Relaxed structures: Mn5C2

Biaxial strain was applied to Mn5C2 in the (001) plane. Positive strain is tensile. The atoms and the rest of the lattice relaxed, so that the only stress is the imposed one.

Mn5C2 (C2/c), relaxed in PBEsol (GPAW):
{"group": "C2/c", "cell": {"a": 11.439, "b": 4.437, "c": 4.883, "beta": 97.39}, "sites": [["C", "8f", 0.1136, 0.313, 0.5832], ["Mn", "4e", 0, 0.419, 0.25], ["Mn", "8f", 0.0977, 0.0882, 0.9209], ["Mn", "8f", 0.2167, 0.4041, 0.3026]]}

Mn5C2 (C2/c), -3% biaxial strain in the (001) plane, relaxed in PBEsol (GPAW):
{"group": "C2/c", "cell": {"a": 11.098, "b": 4.304, "c": 5.033, "beta": 97.22}, "sites": [["C", "8f", 0.1118, 0.311, 0.5835], ["Mn", "4e", 0, 0.4065, 0.25], ["Mn", "8f", 0.0968, 0.0964, 0.919], ["Mn", "8f", 0.2171, 0.4033, 0.3053]]}

Mn5C2 (C2/c), -1.5% biaxial strain in the (001) plane, relaxed in PBEsol (GPAW):
{"group": "C2/c", "cell": {"a": 11.27, "b": 4.37, "c": 4.946, "beta": 97.26}, "sites": [["C", "8f", 0.113, 0.3123, 0.5833], ["Mn", "4e", 0, 0.4145, 0.25], ["Mn", "8f", 0.0973, 0.0914, 0.9201], ["Mn", "8f", 0.2169, 0.4041, 0.3039]]}

Mn5C2 (C2/c), +1.5% biaxial strain in the (001) plane, relaxed in PBEsol (GPAW):
{"group": "C2/c", "cell": {"a": 11.613, "b": 4.503, "c": 4.83, "beta": 97.56}, "sites": [["C", "8f", 0.114, 0.3134, 0.5831], ["Mn", "4e", 0, 0.4219, 0.25], ["Mn", "8f", 0.0979, 0.0858, 0.9215], ["Mn", "8f", 0.2164, 0.4039, 0.3014]]}

Mn5C2 (C2/c), +3% biaxial strain in the (001) plane, relaxed in PBEsol (GPAW):
{"group": "C2/c", "cell": {"a": 11.784, "b": 4.57, "c": 4.783, "beta": 97.75}, "sites": [["C", "8f", 0.1145, 0.3137, 0.5831], ["Mn", "4e", 0, 0.4241, 0.25], ["Mn", "8f", 0.098, 0.0832, 0.9218], ["Mn", "8f", 0.216, 0.4033, 0.3002]]}

Mn5C2 (C2/c), +3% biaxial strain in the (001) plane, other dimensions held, relaxed in PBEsol (GPAW):
{"group": "C2/c", "cell": {"a": 11.784, "b": 4.57, "c": 4.885, "beta": 97.61}, "sites": [["C", "8f", 0.1139, 0.3136, 0.5827], ["Mn", "4e", 0, 0.4253, 0.25], ["Mn", "8f", 0.099, 0.0831, 0.9197], ["Mn", "8f", 0.2156, 0.4055, 0.3023]]}
